Relaxed structures: Pd12In3Sb

One point defect at a time was put into Pd12In3Sb: In vacancy (site 2 of 2); H interstitial. The perfect cell has 32 atoms. Its lattice was held, and the atoms relaxed.

Pd12In3Sb (P4/mmm), relaxed in r2SCAN+SOC:
{"group": "P4/mmm", "cell": {"a": 3.995, "c": 16.071}, "sites": [["In", "1c", 0.5, 0.5, 0], ["In", "2h", 0.5, 0.5, 0.2477], ["Pd", "1a", 0, 0, 0], ["Pd", "1b", 0, 0, 0.5], ["Pd", "2g", 0, 0, 0.2512], ["Pd", "4i", 0, 0.5, 0.1248], ["Pd", "4i", 0, 0.5, 0.3757], ["Sb", "1d", 0.5, 0.5, 0.5]]}

A neutral In vacancy (site 2 of 2) in Pd12In3Sb (P4/mmm), 32-atom cell, relaxed in r2SCAN:
{"group": "I4mm", "cell": {"a": 5.651, "c": 32.145}, "sites": [["In", "2a", 0, 0, 0.0015], ["In", "2a", 0, 0, 0.3759], ["In", "2a", 0, 0, 0.5026], ["In", "2a", 0, 0, 0.6239], ["In", "2a", 0, 0, 0.876], ["Pd", "4b", 0, 0.5, 0.0018], ["Pd", "4b", 0, 0.5, 0.1255], ["Pd", "4b", 0, 0.5, 0.2486], ["Pd", "4b", 0, 0.5, 0.3743], ["Pd", "8c", 0.2476, 0.2476, 0.0644], ["Pd", "8c", 0.2495, 0.2495, 0.1861], ["Pd", "8c", 0.2498, 0.2498, 0.4386], ["Pd", "8c", 0.2498, 0.2498, 0.8111], ["Sb", "2a", 0, 0, 0.2477], ["Sb", "2a", 0, 0, 0.7474]]}

A neutral In vacancy (site 2 of 2) in Pd12In3Sb (P4/mmm), 32-atom cell, relaxed in PBEsol:
{"group": "I4mm", "cell": {"a": 5.608, "c": 31.912}, "sites": [["In", "2a", 0, 0, 0.0016], ["In", "2a", 0, 0, 0.376], ["In", "2a", 0, 0, 0.5025], ["In", "2a", 0, 0, 0.6238], ["In", "2a", 0, 0, 0.8761], ["Pd", "4b", 0, 0.5, 0.0018], ["Pd", "4b", 0, 0.5, 0.1254], ["Pd", "4b", 0, 0.5, 0.2485], ["Pd", "4b", 0, 0.5, 0.3744], ["Pd", "8c", 0.2473, 0.2473, 0.0645], ["Pd", "8c", 0.2491, 0.2491, 0.1859], ["Pd", "8c", 0.2497, 0.2497, 0.4387], ["Pd", "8c", 0.2498, 0.2498, 0.8111], ["Sb", "2a", 0, 0, 0.2478], ["Sb", "2a", 0, 0, 0.7476]]}

A neutral In vacancy (site 2 of 2) in Pd12In3Sb (P4/mmm), 32-atom cell, relaxed in r2SCAN+SOC:
{"group": "I4mm", "cell": {"a": 5.65, "c": 32.142}, "sites": [["In", "2a", 0, 0, 0.0015], ["In", "2a", 0, 0, 0.3759], ["In", "2a", 0, 0, 0.5026], ["In", "2a", 0, 0, 0.6239], ["In", "2a", 0, 0, 0.876], ["Pd", "4b", 0, 0.5, 0.0018], ["Pd", "4b", 0, 0.5, 0.1255], ["Pd", "4b", 0, 0.5, 0.2486], ["Pd", "4b", 0, 0.5, 0.3743], ["Pd", "8c", 0.2475, 0.2475, 0.0644], ["Pd", "8c", 0.2495, 0.2495, 0.1861], ["Pd", "8c", 0.2498, 0.2498, 0.4386], ["Pd", "8c", 0.2498, 0.2498, 0.8111], ["Sb", "2a", 0, 0, 0.2477], ["Sb", "2a", 0, 0, 0.7474]]}

A neutral H interstitial in Pd12In3Sb (P4/mmm), 32-atom cell, relaxed in r2SCAN:
{"group": "I4mm", "cell": {"a": 5.651, "c": 32.145}, "sites": [["H", "2a", 0, 0, 0.3078], ["In", "4b", 0, 0.5, 0.1156], ["In", "4b", 0, 0.5, 0.3693], ["In", "4b", 0, 0.5, 0.4926], ["Pd", "2a", 0, 0, 0.118], ["Pd", "2a", 0, 0, 0.242], ["Pd", "2a", 0, 0, 0.3675], ["Pd", "2a", 0, 0, 0.4926], ["Pd", "2a", 0, 0, 0.6181], ["Pd", "2a", 0, 0, 0.7425], ["Pd", "2a", 0, 0, 0.8669], ["Pd", "2a", 0, 0, 0.9926], ["Pd", "8c", 0.2484, 0.2484, 0.8044], ["Pd", "8c", 0.2498, 0.2498, 0.9304], ["Pd", "8c", 0.2499, 0.2499, 0.6799], ["Pd", "8c", 0.25, 0.25, 0.5548], ["Sb", "4b", 0, 0.5, 0.2404]]}

A neutral H interstitial in Pd12In3Sb (P4/mmm), 32-atom cell, relaxed in PBEsol:
{"group": "I4mm", "cell": {"a": 5.608, "c": 31.912}, "sites": [["H", "2a", 0, 0, 0.3075], ["In", "4b", 0, 0.5, 0.1158], ["In", "4b", 0, 0.5, 0.3692], ["In", "4b", 0, 0.5, 0.4926], ["Pd", "2a", 0, 0, 0.118], ["Pd", "2a", 0, 0, 0.242], ["Pd", "2a", 0, 0, 0.3677], ["Pd", "2a", 0, 0, 0.4926], ["Pd", "2a", 0, 0, 0.618], ["Pd", "2a", 0, 0, 0.7423], ["Pd", "2a", 0, 0, 0.867], ["Pd", "2a", 0, 0, 0.9925], ["Pd", "8c", 0.2481, 0.2481, 0.8044], ["Pd", "8c", 0.2498, 0.2498, 0.9304], ["Pd", "8c", 0.2499, 0.2499, 0.6799], ["Pd", "8c", 0.25, 0.25, 0.5548], ["Sb", "4b", 0, 0.5, 0.2407]]}

A neutral H interstitial in Pd12In3Sb (P4/mmm), 32-atom cell, relaxed in r2SCAN+SOC:
{"group": "I4mm", "cell": {"a": 5.65, "c": 32.142}, "sites": [["H", "2a", 0, 0, 0.3078], ["In", "4b", 0, 0.5, 0.1156], ["In", "4b", 0, 0.5, 0.3693], ["In", "4b", 0, 0.5, 0.4926], ["Pd", "2a", 0, 0, 0.118], ["Pd", "2a", 0, 0, 0.242], ["Pd", "2a", 0, 0, 0.3676], ["Pd", "2a", 0, 0, 0.4926], ["Pd", "2a", 0, 0, 0.6181], ["Pd", "2a", 0, 0, 0.7425], ["Pd", "2a", 0, 0, 0.8669], ["Pd", "2a", 0, 0, 0.9926], ["Pd", "8c", 0.2483, 0.2483, 0.8045], ["Pd", "8c", 0.2498, 0.2498, 0.9304], ["Pd", "8c", 0.2499, 0.2499, 0.6799], ["Pd", "8c", 0.25, 0.25, 0.5548], ["Sb", "4b", 0, 0.5, 0.2404]]}
